Relaxed structures: HfZrNbN3

A uniaxial stress strained HfZrNbN3 along [11-20]. Positive strain is tensile. The atoms and the rest of the lattice relaxed, so that the only stress is the imposed one.

HfZrNbN3 (P-3m1), unstable to distortion according to a learned potential, relaxed in PBE (VASP):
{"group": "P-3m1", "cell": {"a": 3.194, "c": 15.633}, "sites": [["Hf", "2d", "1/3", "2/3", 0.4156], ["N", "1a", 0, 0, 0], ["N", "1b", 0, 0, 0.5], ["N", "2d", "1/3", "2/3", 0.1594], ["N", "2d", "1/3", "2/3", 0.6664], ["Nb", "2d", "1/3", "2/3", 0.9192], ["Zr", "2c", 0, 0, 0.2451]]}

HfZrNbN3 (P-3m1), -2% uniaxial strain along [11-20], relaxed in PBE (VASP):
{"group": "C2/m", "cell": {"a": 5.553, "b": 3.13, "c": 15.767, "beta": 90.42}, "sites": [["Hf", "4i", 0.1662, 0, 0.9157], ["N", "2b", 0, 0.5, 0], ["N", "2d", 0, 0.5, 0.5], ["N", "4i", 0.1655, 0, 0.6597], ["N", "4i", 0.1673, 0, 0.1662], ["Nb", "4i", 0.1685, 0, 0.4193], ["Zr", "4i", 0.0008, 0.5, 0.2544]]}

HfZrNbN3 (P-3m1), -1% uniaxial strain along [11-20], relaxed in PBE (VASP):
{"group": "C2/m", "cell": {"a": 5.542, "b": 3.162, "c": 15.701, "beta": 90.21}, "sites": [["Hf", "4i", 0.1665, 0, 0.9156], ["N", "2b", 0, 0.5, 0], ["N", "2d", 0, 0.5, 0.5], ["N", "4i", 0.1662, 0, 0.6596], ["N", "4i", 0.1669, 0, 0.1663], ["Nb", "4i", 0.1674, 0, 0.4192], ["Zr", "4i", 0.0004, 0.5, 0.2546]]}

HfZrNbN3 (P-3m1), +1% uniaxial strain along [11-20], relaxed in PBE (VASP):
{"group": "C2/m", "cell": {"a": 5.52, "b": 3.226, "c": 15.567, "beta": 90.19}, "sites": [["Hf", "4i", 0.1668, 0.5, 0.0844], ["N", "2a", 0, 0, 0], ["N", "2c", 0, 0, 0.5], ["N", "4i", 0.1664, 0.5, 0.8335], ["N", "4i", 0.1671, 0.5, 0.3408], ["Nb", "4i", 0.1661, 0.5, 0.5806], ["Zr", "4i", 0.0004, 0, 0.2551]]}

HfZrNbN3 (P-3m1), +2% uniaxial strain along [11-20], relaxed in PBE (VASP):
{"group": "C2/m", "cell": {"a": 5.504, "b": 3.257, "c": 15.512, "beta": 90.38}, "sites": [["Hf", "4i", 0.1671, 0.5, 0.0845], ["N", "2a", 0, 0, 0], ["N", "2c", 0, 0, 0.5], ["N", "4i", 0.1662, 0.5, 0.8334], ["N", "4i", 0.1675, 0.5, 0.341], ["Nb", "4i", 0.1652, 0.5, 0.5801], ["Zr", "4i", 0.0008, 0, 0.2553]]}

HfZrNbN3 (P-3m1), +2% uniaxial strain along [11-20], other dimensions held, relaxed in PBE (VASP):
{"group": "C2/m", "cell": {"a": 5.531, "b": 3.257, "c": 15.633, "beta": 90.0}, "sites": [["Hf", "4i", 0.1669, 0.5, 0.4155], ["N", "2a", 0, 0, 0], ["N", "2c", 0, 0, 0.5], ["N", "4i", 0.1664, 0.5, 0.6665], ["N", "4i", 0.1673, 0.5, 0.159], ["Nb", "4i", 0.1657, 0.5, 0.9196], ["Zr", "4i", 0.0007, 0, 0.2447]]}
